Relaxed structures: In4GaP5

In In4GaP5, one In atom in 12 (site 4 of 4) was replaced by Zn or Pb. All runs used one cell of 30 atoms, in which the atoms and the lattice relaxed.

Zn substituting for In (site 4 of 4) in In4GaP5 (Cm), 1 in 12, relaxed in r2SCAN:
30
Lattice="-6.1371 -3.5455 0.001 -6.1351 3.5421 0.002 2.0492 -1.1831 -16.6837" pbc="T T T"
P -6.135 -1.19 -14.363
P -2.039 -1.18 -14.364
P -4.09 2.362 -14.363
In -4.085 -2.365 -13.48
In -6.132 1.175 -13.479
In -2.043 1.18 -13.473
P -4.088 -2.364 -10.929
P -6.133 1.177 -10.928
P -2.044 1.18 -10.92
In -8.178 -0.001 -10.018
In -4.09 -0.005 -10.019
In 0.007 -0.004 -10.024
P -8.179 0.006 -7.478
P -4.097 -0.007 -7.479
P 0.011 -0.006 -7.483
In -6.144 -1.192 -6.552
In -2.042 -1.171 -6.553
In -4.076 2.353 -6.552
P -6.249 -1.247 -4.026
P -2.046 -1.052 -4.027
P -3.979 2.297 -4.026
In -4.09 -2.364 -3.271
In -6.135 1.178 -3.27
Zn -2.043 1.179 -3.217
P -2.046 1.181 -0.815
P -4.093 -2.362 -0.701
P -6.138 1.18 -0.7
Ga -8.183 -0.034 -0.055
Ga -4.064 0.016 -0.056
Ga -0.028 0.016 -0.057

Zn substituting for In (site 4 of 4) in In4GaP5 (Cm), 1 in 12, relaxed in PBEsol:
30
Lattice="-6.1096 -3.5301 0.001 -6.1072 3.526 0.002 2.0398 -1.1777 -16.5971" pbc="T T T"
P -6.107 -1.185 -14.29
P -2.03 -1.175 -14.291
P -4.072 2.351 -14.29
In -4.067 -2.354 -13.409
In -6.104 1.169 -13.408
In -2.034 1.174 -13.401
P -4.069 -2.354 -10.872
P -6.106 1.171 -10.871
P -2.035 1.175 -10.861
In -8.141 -0.001 -9.963
In -4.072 -0.005 -9.964
In 0.007 -0.004 -9.97
P -8.142 0.006 -7.436
P -4.079 -0.008 -7.437
P 0.011 -0.006 -7.441
In -6.116 -1.187 -6.514
In -2.032 -1.166 -6.515
In -4.058 2.343 -6.514
P -6.227 -1.246 -3.999
P -2.037 -1.04 -4
P -3.955 2.283 -3.999
In -4.072 -2.354 -3.259
In -6.107 1.173 -3.258
Zn -2.034 1.174 -3.201
P -2.037 1.176 -0.821
P -4.074 -2.352 -0.7
P -6.11 1.174 -0.699
Ga -8.146 -0.035 -0.063
Ga -4.045 0.016 -0.064
Ga -0.028 0.016 -0.065

Pb substituting for In (site 4 of 4) in In4GaP5 (Cm), 1 in 12, spin-polarized, relaxed in r2SCAN:
30
Lattice="-6.204 -3.5777 -0.0019 -6.2075 3.5839 -0.0037 2.0616 -1.1902 -16.9201" pbc="T T T"
Ga -6.209 -1.173 -16.875
Ga -2.085 -1.198 -16.873
Ga -4.132 2.386 -16.874
P -6.209 -1.177 -14.514
P -2.081 -1.196 -14.513
P -4.138 2.389 -14.512
In -4.148 -2.384 -13.636
In -6.214 1.207 -13.638
In -2.07 1.195 -13.649
P -4.141 -2.384 -11.08
P -6.209 1.201 -11.082
P -2.069 1.195 -11.097
In -8.279 0 -10.214
In -4.136 0.008 -10.213
In -0.009 0.005 -10.203
P -8.28 -0.006 -7.655
P -4.131 0.012 -7.653
P -0.019 0.011 -7.647
In -6.198 -1.177 -6.778
In -2.076 -1.206 -6.776
In -4.16 2.402 -6.779
P -2.07 -1.308 -4.223
P -6.106 -1.131 -4.225
P -4.241 2.449 -4.225
Pb -2.073 1.197 -3.267
In -4.14 -2.382 -3.237
In -6.211 1.199 -3.239
P -4.133 -2.388 -0.671
P -6.202 1.196 -0.673
P -2.064 1.192 -0.546

Pb substituting for In (site 4 of 4) in In4GaP5 (Cm), 1 in 12, spin-polarized, relaxed in PBEsol:
30
Lattice="-6.1754 -3.5587 -0.0024 -6.1812 3.5687 -0.0047 2.0508 -1.184 -16.8406" pbc="T T T"
Ga -6.183 -1.163 -16.804
Ga -2.079 -1.191 -16.801
Ga -4.115 2.376 -16.801
P -6.182 -1.169 -14.448
P -2.073 -1.189 -14.446
P -4.124 2.381 -14.445
In -4.131 -2.369 -13.571
In -6.189 1.204 -13.574
In -2.064 1.192 -13.586
P -4.123 -2.371 -11.028
P -6.183 1.197 -11.03
P -2.061 1.19 -11.047
In -8.244 0.003 -10.167
In -4.119 0.011 -10.165
In -0.011 0.006 -10.154
P -8.244 -0.002 -7.62
P -4.115 0.013 -7.617
P -0.018 0.011 -7.61
In -6.174 -1.169 -6.747
In -2.068 -1.196 -6.744
In -4.142 2.391 -6.747
P -2.06 -1.297 -4.202
P -6.083 -1.126 -4.205
P -4.216 2.434 -4.202
In -4.122 -2.369 -3.219
In -6.185 1.195 -3.222
Pb -2.063 1.191 -3.249
P -4.114 -2.376 -0.666
P -6.175 1.192 -0.669
P -2.055 1.187 -0.548
